Crystal record: Ga3AlN3Sb (Pmm2)

This crystal was derived from Ga3AlAs3Sb (Pmm2; itself made from GaAs by substitution) by replacing As by N.

Method
We optimised the atoms and lattice with plane-wave LDA in our DFT code, keeping the symmetry. For comparison we relaxed it with the machine-learned potential PET-OMAD-S.

Computing times, on virtual CPUs of a shared Intel Xeon (Granite Rapids) server
Method | k-points | One run
LDA (our DFT code) | 10×10×4 | 3.4 min on 1 CPU
r2SCAN+D3(BJ) (VASP) | 10×10×4 | not given
HSE06+D3(BJ)-ATM (our DFT code) | 6×6×2 | 4 min on 2 CPUs
PET-OMAD-S | n/a | under 1 s on 1 CPU
One run is the wall time to compute the 8-atom cell from scratch, at fixed geometry with those k-points, plus any analysis of its bands, orbitals and charges, which differs between methods.

An atom moved by 1.1 Å as the cell relaxed, so its bonds may not be those that it was built with. The cell's proportions changed by 43% as it relaxed. A machine-learned potential finds that this structure, once disturbed, distorts and gains at least 25 meV per atom. The density of states is a broadened average over interpolated bands, and can be 20% or more from the value at the Fermi level itself.

Structure
The crystal is orthorhombic (Pmm2). Its primitive cell in JSON:
{"lattice_angstrom": [[3.092, 0.0, 0.0], [0.0, 3.1419, 0.0], [0.0, 0.0, 12.4727]], "species": ["Al", "Ga", "Ga", "Ga", "N", "N", "N", "Sb"], "fractional": [[0.0, 0.0, 0.1009], [0.5, 0.5, 0.645], [0.0, 0.0, 0.459], [0.5, 0.5, 0.2781], [0.5, 0.0, 0.547], [0.0, 0.5, 0.3664], [0.5, 0.0, 0.1845], [0.0, 0.5, 0.919]]}

Properties
Property | Method and value
Formation energy (eV/atom) | LDA gives −0.474, PET-OMAD-S gives −0.366
Volume per atom (Å³) | LDA gives 15.15, PET-OMAD-S gives 15.44
Density of states at E_F (states/eV per atom) | LDA gives 0.17
Highest phonon at Γ (cm⁻¹) | LDA gives 719, PET-OMAD-S gives 678

It has no band gap in LDA, and the states at the Fermi level are mainly Ga p and Sb p.

Stability
At 0 K, LDA finds it unstable against strain.